CoGaSn (Ima2)

This crystal was derived from CoSn2 (I4/mcm) by replacing 50% of the Sn by Ga in an ordered pattern.

How was it computed?
r2SCAN: meta-GGA DFT (VASP), gave the structure
PBEsol: plane-wave DFT (GPAW), relaxed for itself
PET-OMat-S: machine-learned potential, relaxed for itself
AM05: plane-wave DFT (VASP), at the r2SCAN geometry

Computing times, on virtual CPUs of a shared AMD EPYC server
Method | k-points | One run
r2SCAN (VASP) | 10×10×10 | not given
r2SCAN (GPAW) | 10×10×10 | 4.1 min on 8 CPUs
PBEsol (GPAW) | 10×10×10 | 2.5 min on 4 CPUs
AM05 (VASP) | 10×10×10 | not given
PET-OMat-S | n/a | under 1 s on 1 CPU
One run is the wall time to compute the 6-atom cell from scratch, at fixed geometry with those k-points, plus any analysis of its bands, orbitals and charges, which differs between methods.

The properties listed below are for a state with no moment on Co. The density of states is a broadened average over interpolated bands, and can be 20% or more from the value at the Fermi level itself.

Where are the atoms?
The crystal is orthorhombic (Ima2). Its primitive cell in fractional coordinates:
a, b, c = 5.016, 5.016, 5.016 Å; α, β, γ = 105.65°, 105.79°, 117.27°
Co 0.2415 0.25 0.9915
Co 0.7415 0.75 0.9915
Ga 0.6764 0.1773 0.8536
Ga 0.1764 0.3227 0.4991
Sn 0.3321 0.8349 0.167
Sn 0.8321 0.6651 0.4972

What is known of its stability?
At 0 K, PET-OMat-S finds no imaginary vibration in a supercell of 48 atoms. In r2SCAN it is unstable against its elements.

What does the calculation predict?
Property | r2SCAN | PBEsol | PET-OMat-S | AM05
Formation energy (eV/atom) | 0.025 | −0.181 | −0.107 | n/a
Volume per atom (Å³) | 15.96 | 15.76 | 16.53 | n/a
Bulk modulus (GPa) | n/a | n/a | 101 | n/a
Density of states within 0.4 eV of E_F (states/eV per atom) | 0.68 | 0.78 | n/a | 0.75

It has no band gap in r2SCAN, and the states at the Fermi level are mainly Co d.